Relaxed structures: Zn2SSe

Biaxial strain was applied to Zn2SSe in the (0001) plane. Positive strain is tensile. Indices refer to the conventional cell of the ordered crystal (P3m1). The atoms and the rest of the lattice relaxed, so that the only stress is the imposed one.

Zn2SSe (P3m1), relaxed in r2SCAN (VASP):
{"group": "P3m1", "cell": {"a": 3.906, "c": 25.567}, "sites": [["S", "1a", 0, 0, 0.3441], ["S", "1a", 0, 0, 0.974], ["S", "1b", "1/3", "2/3", 0.094], ["S", "1c", "2/3", "1/3", 0.4641], ["Se", "1a", 0, 0, 0.7182], ["Se", "1b", "1/3", "2/3", 0.5884], ["Se", "1c", "2/3", "1/3", 0.2181], ["Se", "1c", "2/3", "1/3", 0.8484], ["Zn", "1a", 0, 0, 0.2529], ["Zn", "1a", 0, 0, 0.6227], ["Zn", "1a", 0, 0, 0.883], ["Zn", "1b", "1/3", "2/3", 0.0026], ["Zn", "1b", "1/3", "2/3", 0.4925], ["Zn", "1c", "2/3", "1/3", 0.1222], ["Zn", "1c", "2/3", "1/3", 0.3727], ["Zn", "1c", "2/3", "1/3", 0.7527]]}

Zn2SSe (P3m1), -1.2% biaxial strain in the (0001) plane, relaxed in r2SCAN (VASP):
{"group": "P3m1", "cell": {"a": 3.858, "c": 25.748}, "sites": [["S", "1a", 0, 0, 0.3438], ["S", "1a", 0, 0, 0.9737], ["S", "1b", "1/3", "2/3", 0.0936], ["S", "1c", "2/3", "1/3", 0.4637], ["Se", "1a", 0, 0, 0.7177], ["Se", "1b", "1/3", "2/3", 0.5878], ["Se", "1c", "2/3", "1/3", 0.2178], ["Se", "1c", "2/3", "1/3", 0.848], ["Zn", "1a", 0, 0, 0.2534], ["Zn", "1a", 0, 0, 0.623], ["Zn", "1a", 0, 0, 0.8835], ["Zn", "1b", "1/3", "2/3", 0.0029], ["Zn", "1b", "1/3", "2/3", 0.4927], ["Zn", "1c", "2/3", "1/3", 0.1227], ["Zn", "1c", "2/3", "1/3", 0.373], ["Zn", "1c", "2/3", "1/3", 0.7531]]}

Zn2SSe (P3m1), -1.2% biaxial strain in the (0001) plane, relaxed in PBEsol (GPAW):
{"group": "P3m1", "cell": {"a": 3.835, "c": 25.61}, "sites": [["S", "1a", 0, 0, 0.3438], ["S", "1a", 0, 0, 0.9739], ["S", "1b", "1/3", "2/3", 0.0936], ["S", "1c", "2/3", "1/3", 0.4636], ["Se", "1a", 0, 0, 0.7177], ["Se", "1b", "1/3", "2/3", 0.5876], ["Se", "1c", "2/3", "1/3", 0.2176], ["Se", "1c", "2/3", "1/3", 0.848], ["Zn", "1a", 0, 0, 0.2535], ["Zn", "1a", 0, 0, 0.6231], ["Zn", "1a", 0, 0, 0.8837], ["Zn", "1b", "1/3", "2/3", 0.003], ["Zn", "1b", "1/3", "2/3", 0.4925], ["Zn", "1c", "2/3", "1/3", 0.1226], ["Zn", "1c", "2/3", "1/3", 0.3729], ["Zn", "1c", "2/3", "1/3", 0.7533]]}

Zn2SSe (P3m1), -2.4% biaxial strain in the (0001) plane, relaxed in r2SCAN (VASP):
{"group": "P3m1", "cell": {"a": 3.811, "c": 25.947}, "sites": [["S", "1a", 0, 0, 0.3433], ["S", "1a", 0, 0, 0.9733], ["S", "1b", "1/3", "2/3", 0.0931], ["S", "1c", "2/3", "1/3", 0.4631], ["Se", "1a", 0, 0, 0.7173], ["Se", "1b", "1/3", "2/3", 0.5873], ["Se", "1c", "2/3", "1/3", 0.2172], ["Se", "1c", "2/3", "1/3", 0.8476], ["Zn", "1a", 0, 0, 0.2539], ["Zn", "1a", 0, 0, 0.6236], ["Zn", "1a", 0, 0, 0.8841], ["Zn", "1b", "1/3", "2/3", 0.0034], ["Zn", "1b", "1/3", "2/3", 0.493], ["Zn", "1c", "2/3", "1/3", 0.123], ["Zn", "1c", "2/3", "1/3", 0.3734], ["Zn", "1c", "2/3", "1/3", 0.7538]]}

Zn2SSe (P3m1), -2.4% biaxial strain in the (0001) plane, relaxed in PBEsol (GPAW):
{"group": "P3m1", "cell": {"a": 3.788, "c": 25.818}, "sites": [["S", "1a", 0, 0, 0.3433], ["S", "1a", 0, 0, 0.9734], ["S", "1b", "1/3", "2/3", 0.0932], ["S", "1c", "2/3", "1/3", 0.4631], ["Se", "1a", 0, 0, 0.7172], ["Se", "1b", "1/3", "2/3", 0.5871], ["Se", "1c", "2/3", "1/3", 0.2171], ["Se", "1c", "2/3", "1/3", 0.8475], ["Zn", "1a", 0, 0, 0.2539], ["Zn", "1a", 0, 0, 0.6236], ["Zn", "1a", 0, 0, 0.8842], ["Zn", "1b", "1/3", "2/3", 0.0034], ["Zn", "1b", "1/3", "2/3", 0.493], ["Zn", "1c", "2/3", "1/3", 0.1231], ["Zn", "1c", "2/3", "1/3", 0.3734], ["Zn", "1c", "2/3", "1/3", 0.7538]]}

Zn2SSe (P3m1), -3.6% biaxial strain in the (0001) plane, relaxed in r2SCAN (VASP):
{"group": "P3m1", "cell": {"a": 3.765, "c": 26.151}, "sites": [["S", "1a", 0, 0, 0.343], ["S", "1a", 0, 0, 0.9727], ["S", "1b", "1/3", "2/3", 0.0927], ["S", "1c", "2/3", "1/3", 0.4628], ["Se", "1a", 0, 0, 0.7168], ["Se", "1b", "1/3", "2/3", 0.5868], ["Se", "1c", "2/3", "1/3", 0.2168], ["Se", "1c", "2/3", "1/3", 0.8469], ["Zn", "1a", 0, 0, 0.2544], ["Zn", "1a", 0, 0, 0.6242], ["Zn", "1a", 0, 0, 0.8844], ["Zn", "1b", "1/3", "2/3", 0.0037], ["Zn", "1b", "1/3", "2/3", 0.4936], ["Zn", "1c", "2/3", "1/3", 0.1236], ["Zn", "1c", "2/3", "1/3", 0.374], ["Zn", "1c", "2/3", "1/3", 0.7541]]}

Zn2SSe (P3m1), -3.6% biaxial strain in the (0001) plane, relaxed in PBEsol (GPAW):
{"group": "P3m1", "cell": {"a": 3.742, "c": 26.029}, "sites": [["S", "1a", 0, 0, 0.3428], ["S", "1a", 0, 0, 0.973], ["S", "1b", "1/3", "2/3", 0.0927], ["S", "1c", "2/3", "1/3", 0.4626], ["Se", "1a", 0, 0, 0.7167], ["Se", "1b", "1/3", "2/3", 0.5865], ["Se", "1c", "2/3", "1/3", 0.2166], ["Se", "1c", "2/3", "1/3", 0.847], ["Zn", "1a", 0, 0, 0.2545], ["Zn", "1a", 0, 0, 0.6242], ["Zn", "1a", 0, 0, 0.8847], ["Zn", "1b", "1/3", "2/3", 0.0039], ["Zn", "1b", "1/3", "2/3", 0.4934], ["Zn", "1c", "2/3", "1/3", 0.1236], ["Zn", "1c", "2/3", "1/3", 0.3738], ["Zn", "1c", "2/3", "1/3", 0.7544]]}

Zn2SSe (P3m1), -3.6% biaxial strain in the (0001) plane, other dimensions held, relaxed in r2SCAN (VASP):
{"group": "P3m1", "cell": {"a": 3.765, "c": 25.563}, "sites": [["S", "1a", 0, 0, 0.3434], ["S", "1a", 0, 0, 0.9734], ["S", "1b", "1/3", "2/3", 0.0933], ["S", "1c", "2/3", "1/3", 0.4632], ["Se", "1a", 0, 0, 0.7171], ["Se", "1b", "1/3", "2/3", 0.5871], ["Se", "1c", "2/3", "1/3", 0.2172], ["Se", "1c", "2/3", "1/3", 0.8474], ["Zn", "1a", 0, 0, 0.2539], ["Zn", "1a", 0, 0, 0.6236], ["Zn", "1a", 0, 0, 0.8841], ["Zn", "1b", "1/3", "2/3", 0.0034], ["Zn", "1b", "1/3", "2/3", 0.4931], ["Zn", "1c", "2/3", "1/3", 0.1231], ["Zn", "1c", "2/3", "1/3", 0.3734], ["Zn", "1c", "2/3", "1/3", 0.7537]]}

Zn2SSe (P3m1), -3.6% biaxial strain in the (0001) plane, other dimensions held, relaxed in PBEsol (GPAW):
{"group": "P3m1", "cell": {"a": 3.742, "c": 25.41}, "sites": [["S", "1a", 0, 0, 0.3434], ["S", "1a", 0, 0, 0.9737], ["S", "1b", "1/3", "2/3", 0.0933], ["S", "1c", "2/3", "1/3", 0.4631], ["Se", "1a", 0, 0, 0.7171], ["Se", "1b", "1/3", "2/3", 0.5868], ["Se", "1c", "2/3", "1/3", 0.217], ["Se", "1c", "2/3", "1/3", 0.8475], ["Zn", "1a", 0, 0, 0.254], ["Zn", "1a", 0, 0, 0.6236], ["Zn", "1a", 0, 0, 0.8844], ["Zn", "1b", "1/3", "2/3", 0.0035], ["Zn", "1b", "1/3", "2/3", 0.4928], ["Zn", "1c", "2/3", "1/3", 0.123], ["Zn", "1c", "2/3", "1/3", 0.3733], ["Zn", "1c", "2/3", "1/3", 0.7539]]}
